Relaxed structures: InAl5As5Sb

One point defect at a time was put into InAl5As5Sb: As vacancy (site 1 of 5); In interstitial; H interstitial. The perfect cell has 36 atoms. Its lattice was held, and the atoms relaxed.

InAl5As5Sb (Cm), relaxed in r2SCAN:
{"group": "Cm", "cell": {"a": 15.304, "b": 4.112, "c": 9.825, "beta": 105.76}, "sites": [["Al", "2a", 0.0556, 0, 0.6129], ["Al", "2a", 0.2192, 0.5, 0.9481], ["Al", "2a", 0.277, 0.5, 0.5439], ["Al", "2a", 0.3868, 0, 0.2761], ["Al", "2a", 0.4539, 0, 0.8918], ["As", "2a", 0.005, 0.5, 0.1493], ["As", "2a", 0.0718, 0.5, 0.763], ["As", "2a", 0.1827, 0, 0.4978], ["As", "2a", 0.2383, 0, 0.0946], ["As", "2a", 0.4035, 0.5, 0.4274], ["In", "2a", 0.1099, 0, 0.2256], ["Sb", "2a", 0.3484, 0.5, 0.8175]]}

InAl5As5Sb (Cm), relaxed in PBEsol:
{"group": "Cm", "cell": {"a": 15.267, "b": 4.108, "c": 9.803, "beta": 105.75}, "sites": [["Al", "2a", 0.0553, 0, 0.6128], ["Al", "2a", 0.2191, 0.5, 0.9482], ["Al", "2a", 0.277, 0.5, 0.5436], ["Al", "2a", 0.3866, 0, 0.2762], ["Al", "2a", 0.454, 0, 0.8917], ["As", "2a", 0.0053, 0.5, 0.1495], ["As", "2a", 0.0719, 0.5, 0.7625], ["As", "2a", 0.1828, 0, 0.4981], ["As", "2a", 0.238, 0, 0.0947], ["As", "2a", 0.4036, 0.5, 0.4271], ["In", "2a", 0.1099, 0, 0.2261], ["Sb", "2a", 0.3484, 0.5, 0.8175]]}

InAl5As5Sb (Cm), relaxed in r2SCAN+rVV10:
{"group": "Cm", "cell": {"a": 15.267, "b": 4.101, "c": 9.8, "beta": 105.79}, "sites": [["Al", "2a", 0.0556, 0, 0.6128], ["Al", "2a", 0.2191, 0.5, 0.9482], ["Al", "2a", 0.277, 0.5, 0.5437], ["Al", "2a", 0.3868, 0, 0.2762], ["Al", "2a", 0.454, 0, 0.8918], ["As", "2a", 0.005, 0.5, 0.1494], ["As", "2a", 0.0718, 0.5, 0.7628], ["As", "2a", 0.1827, 0, 0.4979], ["As", "2a", 0.2382, 0, 0.0947], ["As", "2a", 0.4035, 0.5, 0.4273], ["In", "2a", 0.11, 0, 0.2257], ["Sb", "2a", 0.3483, 0.5, 0.8175]]}

A neutral As vacancy (site 1 of 5) in InAl5As5Sb (Cm), 36-atom cell, relaxed in r2SCAN:
35
Lattice="-2.666 0 9.4566 -7.6519 -6.1686 0.0025 7.6519 -6.1686 -0.0025" pbc="T T T"
As 3.368 -8.255 0.868
As -4.239 -6.169 0.906
As 3.368 -4.082 0.868
As -0.243 -6.169 1.344
As -0.346 -10.301 1.418
As -0.346 -2.036 1.418
In -6.564 -6.169 2.135
In 1.072 -8.256 2.162
In 1.072 -4.081 2.162
Al -2.498 -10.313 2.594
Al -2.407 -6.169 2.561
Al -2.498 -2.025 2.594
As -2.648 -8.225 4.005
As -2.648 -4.112 4.005
As 4.979 -6.169 4.062
As -6.194 -6.169 4.714
As 1.425 -8.244 4.763
As 1.425 -4.093 4.763
Al -4.861 -8.211 5.191
Al 2.734 -6.169 5.176
Al -4.861 -4.126 5.191
Al -0.863 -8.323 5.774
Al -8.451 -6.169 5.78
Al -0.863 -4.014 5.774
As -0.95 -10.326 7.264
As -0.95 -2.011 7.264
Sb -4.293 -8.086 7.751
Sb 2.91 -6.169 7.777
Sb -4.293 -4.251 7.751
Al -2.427 -6.169 8.305
Al -3.162 -10.327 8.436
Al -3.162 -2.01 8.436
Al -6.724 -8.181 8.946
Al 0.436 -6.169 8.945
Al -6.724 -4.156 8.946

A neutral As vacancy (site 1 of 5) in InAl5As5Sb (Cm), 36-atom cell, relaxed in PBEsol:
35
Lattice="-2.6585 0 9.436 -7.6333 -6.1622 0.0017 7.6333 -6.1622 -0.0017" pbc="T T T"
As 3.36 -8.256 0.876
As -4.236 -6.162 0.905
As 3.36 -4.069 0.876
As -0.229 -6.162 1.231
As -0.337 -10.281 1.429
As -0.337 -2.043 1.429
In -6.554 -6.162 2.137
In 1.057 -8.22 2.166
In 1.057 -4.104 2.166
Al -2.379 -6.162 2.525
Al -2.487 -10.299 2.605
Al -2.487 -2.026 2.605
As -2.646 -8.201 3.996
As -2.646 -4.123 3.996
As 4.96 -6.162 4.06
As -6.191 -6.162 4.71
As 1.38 -8.216 4.772
As 1.38 -4.108 4.772
Al -4.871 -8.215 5.165
Al 2.717 -6.162 5.165
Al -4.871 -4.11 5.165
Al -0.914 -8.235 5.836
Al -8.444 -6.162 5.771
Al -0.914 -4.09 5.836
As -0.943 -10.305 7.253
As -0.943 -2.019 7.253
Sb -4.26 -8.059 7.717
Sb -4.26 -4.265 7.717
Sb 2.92 -6.162 7.769
Al -2.31 -6.162 8.134
Al -3.143 -10.308 8.428
Al -3.143 -2.017 8.428
Al -6.695 -8.167 8.921
Al 0.48 -6.162 8.944
Al -6.695 -4.157 8.921

A neutral As vacancy (site 1 of 5) in InAl5As5Sb (Cm), 36-atom cell, relaxed in r2SCAN+rVV10:
35
Lattice="-2.6619 0 9.432 -7.6334 -6.1518 0.0044 7.6334 -6.1518 -0.0044" pbc="T T T"
As 3.359 -8.235 0.868
As -4.232 -6.152 0.904
As 3.359 -4.069 0.868
As -0.241 -6.152 1.313
As -0.343 -10.271 1.418
As -0.343 -2.033 1.418
In -6.548 -6.152 2.133
In 1.066 -8.227 2.16
In 1.066 -4.077 2.16
Al -2.397 -6.152 2.546
Al -2.49 -10.284 2.592
Al -2.49 -2.02 2.592
As -2.645 -8.198 3.994
As -2.645 -4.106 3.994
As 4.965 -6.152 4.052
As -6.184 -6.152 4.706
As 1.409 -8.216 4.756
As 1.409 -4.088 4.756
Al -4.857 -8.192 5.174
Al 2.725 -6.152 5.159
Al -4.857 -4.111 5.174
Al -0.876 -8.27 5.779
Al -8.435 -6.152 5.767
Al -0.876 -4.033 5.779
As -0.948 -10.292 7.244
As -0.948 -2.011 7.244
Sb -4.281 -8.06 7.728
Sb -4.281 -4.244 7.728
Sb 2.906 -6.152 7.757
Al -2.394 -6.152 8.242
Al -3.151 -10.298 8.417
Al -3.151 -2.006 8.417
Al -6.708 -8.158 8.923
Al 0.446 -6.152 8.923
Al -6.708 -4.145 8.923

A neutral In interstitial in InAl5As5Sb (Cm), 36-atom cell, relaxed in r2SCAN:
37
Lattice="-2.666 0 9.4566 -7.6519 -6.1686 0.0025 7.6519 -6.1686 -0.0025" pbc="T T T"
As 3.412 -8.235 0.887
As -4.308 -6.169 0.87
As 3.412 -4.103 0.887
As -0.376 -10.298 1.404
As -0.34 -6.169 1.351
As -0.376 -2.039 1.404
In 1.1 -8.299 2.073
In -6.609 -6.169 2.12
In 1.1 -4.038 2.073
Al -2.502 -10.292 2.638
Al -2.552 -6.169 2.557
Al -2.502 -2.045 2.638
As -2.6 -8.25 4.039
As -2.6 -4.087 4.039
As 5.051 -6.169 4.053
In -0.232 -6.169 4.167
As 1.533 -8.327 4.709
As -6.199 -6.169 4.684
As 1.533 -4.01 4.709
Al -4.81 -8.141 5.131
Al 2.824 -6.169 5.142
Al -4.81 -4.196 5.131
Al -8.429 -6.169 5.798
Al -0.774 -8.316 5.874
Al -0.774 -4.022 5.874
As -0.942 -10.335 7.265
As -0.907 -6.169 7.26
As -0.942 -2.002 7.265
Sb -4.496 -8.229 7.718
Sb 3.123 -6.169 7.726
Sb -4.496 -4.108 7.718
Al -3.104 -10.296 8.435
Al -3.076 -6.169 8.37
Al -3.104 -2.042 8.435
Al -6.808 -8.221 8.969
Al 0.823 -6.169 8.998
Al -6.808 -4.117 8.969

A neutral In interstitial in InAl5As5Sb (Cm), 36-atom cell, relaxed in PBEsol:
37
Lattice="-2.6585 0 9.436 -7.6333 -6.1622 0.0017 7.6333 -6.1622 -0.0017" pbc="T T T"
As 3.396 -8.228 0.891
As -4.311 -6.162 0.867
As 3.396 -4.097 0.891
As -0.342 -6.162 1.338
As -0.385 -10.286 1.404
As -0.385 -2.038 1.404
In 1.085 -8.289 2.073
In -6.606 -6.162 2.111
In 1.085 -4.035 2.073
Al -2.551 -6.162 2.545
Al -2.506 -10.28 2.643
Al -2.506 -2.045 2.643
As -2.569 -8.23 4.034
As -2.569 -4.094 4.034
In -0.214 -6.162 4.148
As 5.037 -6.162 4.051
As 1.534 -8.326 4.701
As -6.189 -6.162 4.666
As 1.534 -3.999 4.701
Al -4.785 -8.121 5.11
Al 2.806 -6.162 5.128
Al -4.785 -4.203 5.11
Al -8.411 -6.162 5.785
Al -0.763 -8.315 5.869
Al -0.763 -4.009 5.869
As -0.889 -6.162 7.226
As -0.936 -10.332 7.254
As -0.936 -1.993 7.254
Sb -4.484 -8.223 7.696
Sb 3.11 -6.162 7.709
Sb -4.484 -4.102 7.696
Al -3.06 -6.162 8.334
Al -3.098 -10.288 8.417
Al -3.098 -2.037 8.417
Al -6.788 -8.213 8.954
Al 0.818 -6.162 8.986
Al -6.788 -4.111 8.954

A neutral In interstitial in InAl5As5Sb (Cm), 36-atom cell, relaxed in r2SCAN+rVV10:
37
Lattice="-2.6619 0 9.432 -7.6334 -6.1518 0.0044 7.6334 -6.1518 -0.0044" pbc="T T T"
As 3.401 -8.213 0.886
As -4.301 -6.152 0.87
As 3.401 -4.091 0.886
As -0.34 -6.152 1.344
As -0.379 -10.27 1.401
As -0.379 -2.034 1.401
In 1.095 -8.277 2.069
In -6.594 -6.152 2.116
In 1.095 -4.026 2.069
Al -2.498 -10.263 2.635
Al -2.546 -6.152 2.55
Al -2.498 -2.041 2.635
As -2.589 -8.226 4.031
As 5.037 -6.152 4.043
As -2.589 -4.078 4.031
In -0.223 -6.152 4.153
As 1.529 -8.31 4.697
As -6.188 -6.152 4.672
As 1.529 -3.994 4.697
Al -4.795 -8.115 5.115
Al 2.813 -6.152 5.124
Al -4.795 -4.189 5.115
Al -8.41 -6.152 5.783
Al -0.77 -8.296 5.86
Al -0.77 -4.007 5.86
As -0.942 -10.309 7.247
As -0.904 -6.152 7.236
As -0.942 -1.995 7.247
Sb -4.489 -8.207 7.698
Sb 3.108 -6.152 7.704
Sb -4.489 -4.096 7.698
Al -3.068 -6.152 8.343
Al -3.099 -10.269 8.412
Al -3.099 -2.035 8.412
Al -6.795 -8.199 8.948
Al -6.795 -4.105 8.948
Al 0.815 -6.152 8.976

A neutral H interstitial in InAl5As5Sb (Cm), 36-atom cell, relaxed in r2SCAN:
37
Lattice="-2.666 0 9.4566 -7.6519 -6.1686 0.0025 7.6519 -6.1686 -0.0025" pbc="T T T"
As -4.288 -6.169 0.818
As 3.42 -8.246 0.901
As 3.42 -4.091 0.901
As -0.305 -10.267 1.395
As -0.305 -2.07 1.395
As -0.353 -6.169 1.49
In 1.119 -8.215 2.148
In -6.552 -6.169 2.131
In 1.119 -4.122 2.148
Al -2.45 -10.271 2.613
Al -2.548 -6.169 2.586
Al -2.45 -2.066 2.613
As -2.671 -8.215 3.997
As 5.102 -6.169 4.024
As -2.671 -4.123 3.997
As 1.533 -8.216 4.717
As -6.195 -6.169 4.717
H -0.594 -6.169 4.68
As 1.533 -4.121 4.717
Al -4.862 -8.208 5.146
Al 2.868 -6.169 5.097
Al -4.862 -4.129 5.146
Al -0.753 -7.753 5.557
Al -0.753 -4.584 5.557
Al -8.433 -6.169 5.863
As -0.92 -10.148 7.085
As -0.92 -2.189 7.085
As -0.961 -6.169 7.446
Sb 3.176 -6.169 7.725
Sb -4.52 -8.24 7.751
Sb -4.52 -4.097 7.751
Al -2.966 -10.274 8.404
Al -2.966 -2.063 8.404
Al -3.108 -6.169 8.543
Al -6.903 -8.239 8.897
Al -6.903 -4.098 8.897
Al 0.875 -6.169 9.039

A neutral H interstitial in InAl5As5Sb (Cm), 36-atom cell, relaxed in PBEsol:
37
Lattice="-2.6585 0 9.436 -7.6333 -6.1622 0.0017 7.6333 -6.1622 -0.0017" pbc="T T T"
As -4.277 -6.162 0.814
As 3.404 -8.242 0.899
As 3.404 -4.083 0.899
As -0.298 -10.257 1.39
As -0.298 -2.067 1.39
As -0.346 -6.162 1.505
In -6.533 -6.162 2.13
In 1.116 -8.209 2.155
In 1.116 -4.115 2.155
Al -2.446 -10.264 2.603
Al -2.542 -6.162 2.593
Al -2.446 -2.061 2.603
As -2.663 -8.214 3.988
As 5.099 -6.162 4.013
As -2.663 -4.111 3.988
H -0.593 -6.162 4.632
As 1.529 -8.209 4.719
As -6.184 -6.162 4.711
As 1.529 -4.115 4.719
Al -4.848 -8.196 5.141
Al 2.864 -6.162 5.082
Al -4.848 -4.129 5.141
Al -0.757 -7.753 5.548
Al -0.757 -4.572 5.548
Al -8.418 -6.162 5.857
As -0.911 -10.115 7.04
As -0.911 -2.209 7.04
As -0.958 -6.162 7.429
Sb -4.511 -8.236 7.743
Sb 3.176 -6.162 7.708
Sb -4.511 -4.089 7.743
Al -2.946 -10.264 8.379
Al -2.946 -2.061 8.379
Al -3.106 -6.162 8.535
Al -6.898 -8.23 8.872
Al -6.898 -4.094 8.872
Al 0.879 -6.162 9.023

A neutral H interstitial in InAl5As5Sb (Cm), 36-atom cell, relaxed in r2SCAN+rVV10:
37
Lattice="-2.6619 0 9.432 -7.6334 -6.1518 0.0044 7.6334 -6.1518 -0.0044" pbc="T T T"
As -4.281 -6.152 0.814
As 3.409 -8.225 0.899
As 3.409 -4.078 0.899
As -0.304 -10.239 1.39
As -0.304 -2.065 1.39
As -0.353 -6.152 1.493
In 1.116 -8.193 2.146
In -6.537 -6.152 2.127
In 1.116 -4.111 2.146
Al -2.444 -10.243 2.606
Al -2.546 -6.152 2.58
Al -2.444 -2.061 2.606
As -2.665 -8.193 3.987
As 5.091 -6.152 4.01
As -2.665 -4.11 3.987
As 1.528 -8.196 4.71
As -6.182 -6.152 4.707
H -0.589 -6.152 4.661
As 1.528 -4.108 4.71
Al -4.85 -8.185 5.133
Al 2.861 -6.152 5.081
Al -4.85 -4.119 5.133
Al -0.753 -7.735 5.545
Al -0.753 -4.569 5.545
Al -8.415 -6.152 5.847
As -0.92 -10.115 7.056
As -0.92 -2.188 7.056
As -0.961 -6.152 7.43
Sb -4.514 -8.218 7.733
Sb 3.167 -6.152 7.704
Sb -4.514 -4.086 7.733
Al -2.957 -10.245 8.38
Al -2.957 -2.058 8.38
Al -3.103 -6.152 8.526
Al -6.893 -8.219 8.873
Al -6.893 -4.085 8.873
Al 0.873 -6.152 9.018
